Relaxed structures: WO3

A uniaxial stress strained WO3 along [001]. Positive strain is tensile. The atoms and the rest of the lattice relaxed, so that the only stress is the imposed one.

WO3 (P21/c), -1.6% uniaxial strain along [001], relaxed in PBE (VASP) (doubtful: the cells may differ in a second way, such as a distortion that only some of them made, so their differences needn't come from the stated change):
{"group": "P2_1/c", "cell": {"a": 7.747, "b": 7.603, "c": 7.743, "beta": 90.06}, "sites": [["O", "4e", 0.0072, 0.2325, 0.0038], ["O", "4e", 0.0079, 0.5029, 0.7683], ["O", "4e", 0.2434, 0.7408, 0.2528], ["O", "4e", 0.2564, 0.2448, 0.752], ["O", "4e", 0.4929, 0.7403, 0.0045], ["O", "4e", 0.4942, 0.5031, 0.7389], ["W", "4e", 0.025, 0.2392, 0.2735], ["W", "4e", 0.4754, 0.7365, 0.2737]]}

WO3 (P21/c), -0.8% uniaxial strain along [001], relaxed in PBE (VASP) (doubtful: the cells may differ in a second way, such as a distortion that only some of them made, so their differences needn't come from the stated change):
{"group": "P2_1/c", "cell": {"a": 7.714, "b": 7.593, "c": 7.806, "beta": 90.01}, "sites": [["O", "4e", 0.0006, 0.0017, 0.7341], ["O", "4e", 0.008, 0.735, 0.4958], ["O", "4e", 0.2433, 0.2495, 0.7476], ["O", "4e", 0.2568, 0.7497, 0.2474], ["O", "4e", 0.492, 0.2346, 0.4959], ["O", "4e", 0.4986, 0.5017, 0.7337], ["W", "4e", 0.0233, 0.7404, 0.2235], ["W", "4e", 0.4767, 0.2403, 0.2236]]}

WO3 (P21/c), +0.8% uniaxial strain along [001], relaxed in PBE (VASP) (doubtful: the cells may differ in a second way, such as a distortion that only some of them made, so their differences needn't come from the stated change):
{"group": "P2_1/c", "cell": {"a": 7.676, "b": 7.565, "c": 7.932, "beta": 90.02}, "sites": [["O", "4e", 0.0021, 0.5002, 0.7601], ["O", "4e", 0.0096, 0.7404, 0.4963], ["O", "4e", 0.2426, 0.2455, 0.7473], ["O", "4e", 0.2574, 0.7491, 0.2472], ["O", "4e", 0.4903, 0.2409, 0.4963], ["O", "4e", 0.4969, 0.5003, 0.7404], ["W", "4e", 0.0219, 0.7442, 0.2197], ["W", "4e", 0.4779, 0.2447, 0.2196]]}

WO3 (P21/c), +1.6% uniaxial strain along [001], relaxed in PBE (VASP) (doubtful: the cells may differ in a second way, such as a distortion that only some of them made, so their differences needn't come from the stated change):
{"group": "P2_1/c", "cell": {"a": 7.628, "b": 7.574, "c": 7.995, "beta": 90.06}, "sites": [["O", "4e", 0.006, 0.0007, 0.261], ["O", "4e", 0.0083, 0.7398, 0.4968], ["O", "4e", 0.2436, 0.2401, 0.7478], ["O", "4e", 0.2564, 0.7467, 0.2474], ["O", "4e", 0.4915, 0.2403, 0.4969], ["O", "4e", 0.4929, 0.0004, 0.2396], ["W", "4e", 0.0178, 0.7439, 0.2177], ["W", "4e", 0.4817, 0.2447, 0.218]]}

WO3 (P21/c), +1.6% uniaxial strain along [001], other dimensions held, relaxed in PBE (VASP) (doubtful: a control may not isolate what it is meant to, or may not be quite as described):
{"group": "P2_1/c", "cell": {"a": 7.732, "b": 7.551, "c": 7.995, "beta": 90.01}, "sites": [["O", "4e", 0.0005, 0, 0.2514], ["O", "4e", 0.0121, 0.7485, 0.4976], ["O", "4e", 0.2418, 0.2492, 0.7468], ["O", "4e", 0.2582, 0.7495, 0.2468], ["O", "4e", 0.4879, 0.2484, 0.4976], ["O", "4e", 0.4994, 0, 0.2485], ["W", "4e", 0.0256, 0.7495, 0.2193], ["W", "4e", 0.4744, 0.25, 0.2193]]}
